Relaxed structures: GeS2

Sheets with different numbers of (001) layers were taken from layered GeS2, stacked as in the bulk. Each sheet stands free in vacuum, and its atoms and in-plane lattice relaxed.

GeS2 (P42/nmc), relaxed in PBE+D3 (Quantum ESPRESSO):
{"group": "P4_2/nmc", "origin": 2, "cell": {"a": 3.501, "c": 11.185}, "sites": [["Ge", "2a", 0.25, 0.75, 0.25], ["S", "4d", 0.25, 0.25, 0.1228]]}

A sheet of GeS2 (P42/nmc), 1 layer, relaxed in PBE+D3(BJ) (GPAW):
3
Lattice="3.4754 0 0 0 3.4754 0 0 0 15.8543" pbc="T T F"
S 0 1.738 6.495
Ge 1.738 1.738 7.927
S 1.738 0 9.36

A sheet of GeS2 (P42/nmc), 1 layer, relaxed in PBE+D3 (Quantum ESPRESSO):
3
Lattice="3.4932 0 0 0 3.4932 0 0 0 15.8543" pbc="T T F"
S 0 1.747 6.5
Ge 1.747 1.747 7.927
S 1.747 0 9.354

A sheet of GeS2 (P42/nmc), 1 layer, relaxed in LDA (CP2K):
3
Lattice="3.4084 0 0 0 3.4084 0 0 0 15.8543" pbc="T T F"
S 0 1.704 6.519
Ge 1.704 1.704 7.927
S 1.704 0 9.335

A sheet of GeS2 (P42/nmc), 2 layers, relaxed in PBE+D3(BJ) (GPAW):
6
Lattice="3.4759 0 0 0 3.4843 0 0 0 21.2474" pbc="T T F"
S 0 1.742 6.465
Ge 1.738 1.742 7.898
S 1.738 0 9.327
S 0 1.742 11.92
Ge 0 0 13.35
S 1.738 0 14.782

A sheet of GeS2 (P42/nmc), 2 layers, relaxed in PBE+D3 (Quantum ESPRESSO):
6
Lattice="3.4932 0 0 0 3.499 0 0 0 21.2474" pbc="T T F"
S 0 1.749 6.377
Ge 1.747 1.749 7.804
S 1.747 0 9.228
S 0 1.749 12.02
Ge 0 0 13.444
S 1.747 0 14.87

A sheet of GeS2 (P42/nmc), 2 layers, relaxed in LDA (CP2K):
6
Lattice="3.4156 0 0 0 3.4254 0 0 0 21.2474" pbc="T T F"
S 0 1.713 6.597
Ge 1.708 1.713 8.004
S 1.708 0 9.412
S 0 1.713 11.835
Ge 0 0 13.244
S 1.708 0 14.651

A sheet of GeS2 (P42/nmc), 4 layers, relaxed in PBE+D3(BJ) (GPAW):
12
Lattice="3.4803 0 0 0 3.4847 0 0 0 32.0335" pbc="T T F"
S 0 1.742 6.414
Ge 1.74 1.742 7.845
S 1.74 0 9.274
S 0 1.742 11.865
Ge 0 0 13.294
S 1.74 0 14.724
S 0 1.742 17.309
Ge 1.74 1.742 18.739
S 1.74 0 20.168
S 0 1.742 22.759
Ge 0 0 24.189
S 1.74 0 25.62

A sheet of GeS2 (P42/nmc), 4 layers, relaxed in PBE+D3 (Quantum ESPRESSO):
12
Lattice="3.4963 0 0 0 3.5001 0 0 0 32.0335" pbc="T T F"
S 0 1.75 6.215
Ge 1.748 1.75 7.641
S 1.748 0 9.064
S 0 1.75 11.802
Ge 0 0 13.224
S 1.748 0 14.648
S 0 1.75 17.386
Ge 1.748 1.75 18.809
S 1.748 0 20.231
S 0 1.75 22.97
Ge 0 0 24.393
S 1.748 0 25.818

A sheet of GeS2 (P42/nmc), 4 layers, relaxed in LDA (CP2K):
12
Lattice="3.4245 0 0 0 3.4297 0 0 0 32.0335" pbc="T T F"
S 0 1.715 6.759
Ge 1.712 1.715 8.164
S 1.712 0 9.572
S 0 1.715 11.989
Ge 0 0 13.397
S 1.712 0 14.807
S 0 1.715 17.227
Ge 1.712 1.715 18.636
S 1.712 0 20.045
S 0 1.715 22.462
Ge 0 0 23.869
S 1.712 0 25.274
